Relaxed structures: LaOF

The crystal structure of LaOF was changed from R-3m to P4/nmm or F-43m. The composition was held, and the atoms and the lattice relaxed within each structure's symmetry.

LaOF (R-3m), relaxed in PBE (VASP):
{"group": "R-3m", "cell": {"a": 4.062, "c": 20.352}, "sites": [["F", "6c", 0, 0, 0.1288], ["La", "6c", 0, 0, 0.2587], ["O", "6c", 0, 0, 0.3767]]}

LaOF (R-3m), relaxed in BLYP (Quantum ESPRESSO):
{"group": "R-3m", "cell": {"a": 4.11, "c": 20.585}, "sites": [["F", "6c", 0, 0, 0.129], ["La", "6c", 0, 0, 0.2586], ["O", "6c", 0, 0, 0.3768]]}

LaOF (P4/nmm), relaxed in PBE (VASP):
{"group": "P4/nmm", "origin": 2, "cell": {"a": 4.091, "c": 5.858}, "sites": [["F", "2a", 0.25, 0.75, 0], ["La", "2c", 0.25, 0.25, 0.2858], ["O", "2b", 0.25, 0.75, 0.5]]}

LaOF (P4/nmm), relaxed in BLYP (Quantum ESPRESSO):
{"group": "P4/nmm", "origin": 2, "cell": {"a": 4.141, "c": 5.926}, "sites": [["F", "2a", 0.25, 0.75, 0], ["La", "2c", 0.25, 0.25, 0.2862], ["O", "2b", 0.25, 0.75, 0.5]]}

LaOF (F-43m), relaxed in PBE (VASP):
{"group": "F-43m", "cell": {"a": 5.764}, "sites": [["F", "4c", 0.25, 0.25, 0.25], ["La", "4a", 0, 0, 0], ["O", "4d", 0.25, 0.25, 0.75]]}

LaOF (F-43m), relaxed in BLYP (Quantum ESPRESSO):
{"group": "F-43m", "cell": {"a": 5.833}, "sites": [["F", "4c", 0.25, 0.25, 0.25], ["La", "4a", 0, 0, 0], ["O", "4d", 0.25, 0.25, 0.75]]}

LaOF (F-43m), relaxed in r2SCAN+rVV10 (VASP):
{"group": "F-43m", "cell": {"a": 5.721}, "sites": [["F", "4c", 0.25, 0.25, 0.25], ["La", "4a", 0, 0, 0], ["O", "4d", 0.25, 0.25, 0.75]]}
